Hg2Zn3SSe4 (R3m)

This crystal was modelled from Cd2Zn3SSe4 (R3m; itself made from ZnSe by substitution) by replacing Cd by Hg.

Method
The geometry is from HSE06 (VASP, 450 eV cutoff) under symmetry constraints. Values from r2SCAN (VASP) and the machine-learned potential MACE-MPA-0 follow a separate relaxation.

Computing times, on virtual CPUs of a shared Intel Xeon server
Method | k-points | One run
HSE06 (VASP) | 4×4×4 | 16 min on 16 CPUs
r2SCAN (VASP) | 8×8×8 | 3.5 min on 8 CPUs
HLE17 (VASP) | 8×8×8 | 14 min on 2 CPUs
r2SCAN+D3(BJ) (VASP) | 8×8×8 | 65 min on 2 CPUs
r2SCAN0 (VASP) | 4×4×4 | 9.2 min on 16 CPUs
MACE-MPA-0 | n/a | under 1 s on 1 CPU
One run is the wall time to compute the 10-atom cell from scratch, at fixed geometry with those k-points, plus any analysis of its bands, orbitals and charges, which differs between methods. Semilocal runs correct the energies, forces and stresses of HSE06 (VASP) for a coarse k-mesh, and a single run's time leaves them out.

Spin-orbit coupling is left out of the properties listed below, though the crystal holds Hg. The formation energy's elemental references include the S8 molecule. The HSE06 k-mesh is coarse, which can put its gap about 0.05 eV off.

Structure
The crystal is trigonal (R3m). Its primitive cell in POSCAR format:
Hg2Zn3SSe4
1.0
-2.0622 3.5719 0
2.0622 3.5719 0
-2.0622 -1.1906 -16.9065
S Zn Se Hg
1 3 4 2
Direct
0.2461 0.5077 0.2616
0.9985 0.003 0.0045
0.2001 0.5999 0.3998
0.8028 0.3944 0.5916
0.6501 0.6999 0.0498
0.8514 0.2972 0.4458
0.4542 0.0916 0.6375
0.047 0.9061 0.8591
0.5977 0.8045 0.2068
0.4022 0.1956 0.7934

Properties
Property | Method and value
Band gap (eV) | HSE06 gives 0.93, r2SCAN gives 0.40
Formation energy (eV/atom) | HSE06 gives −0.617, r2SCAN gives −0.583, MACE-MPA-0 gives −0.497
Volume per atom (Å³) | HSE06 gives 24.91, r2SCAN gives 24.67, MACE-MPA-0 gives 25.72
Bulk modulus (GPa) | MACE-MPA-0 gives 51

In HSE06 the valence edge is mainly Se p; the conduction edge is mainly Hg s, Se s and Zn s. r2SCAN0 typically makes a semiconductor's gap 0.7 eV too wide. The hybrid r2SCAN0 in the program VASP disagrees on the band gap, giving 1.81 eV. PBEsol in the program VASP disagrees on the band gap, giving 0.00 eV.

Stability
At 0 K, MACE-MPA-0 finds no imaginary vibration in a supercell of 40 atoms.